Computed properties of CdGeSTe (R3m)

CdGeSTe was modelled from CdSnSTe (R3m; itself made from CdSnTe2 by substitution) by replacing Sn by Ge.

How was it computed?
Structure relaxed by r2SCAN in the program VASP. Also run on that structure: the hybrid HSE06 (VASP). Relaxed separately: PBEsol (GPAW) and the machine-learned potential PET-OMat-S.

Computing times, on virtual CPUs of a shared Intel Xeon server
Method | k-points | One run
r2SCAN (VASP) | 9×9×9 | not given
r2SCAN (GPAW) | 9×9×9 | 3.1 min on 8 CPUs
PBEsol (GPAW) | 9×9×9 | 2.5 min on 2 CPUs
HSE06 (VASP) | 5×5×5 | not given
PET-OMat-S | n/a | under 1 s on 1 CPU
One run is the wall time to compute the 4-atom cell from scratch, at fixed geometry with those k-points, plus any analysis of its bands, orbitals and charges, which differs between methods.

A machine-learned potential finds that this structure, once disturbed, distorts and gains at least 44 meV per atom. Spin-orbit coupling is left out of the properties listed below, though the crystal holds Te. The formation energy's elemental references include the S8 molecule.

What does the calculation predict?
Band gap (eV): r2SCAN gives 0.32, HSE06 gives 0.61, PBEsol gives 0.00
Formation energy (eV/atom): r2SCAN gives −0.284, PBEsol gives −0.265, PET-OMat-S gives −0.255
Volume per atom (Å³): r2SCAN gives 25.44, PBEsol gives 22.85, PET-OMat-S gives 25.30
Harmonic-mean electron mass (m_e): r2SCAN gives 0.234
Harmonic-mean hole mass (m_e): r2SCAN gives 0.42

In r2SCAN the gap is indirect; the valence edge is mainly Te p, S p and Ge s; the conduction edge is mainly Ge p and Cd s.

What is known of its stability?
At 0 K, PET-OMat-S finds it unstable against strain.

Where are the atoms?
The crystal is trigonal (R3m). Its primitive cell in extended XYZ format, in Å:
4
Lattice="2.0533 3.5564 0 -2.0533 3.5564 0 0 -2.3709 6.9683" pbc="T T T"
S 0 4.742 1.448
Cd 0 0 0.505
Ge 0 2.371 3.482
Te 0 0 5.018

Cd has 3 S at 2.55 Å; Ge has 3 Te at 2.82 Å.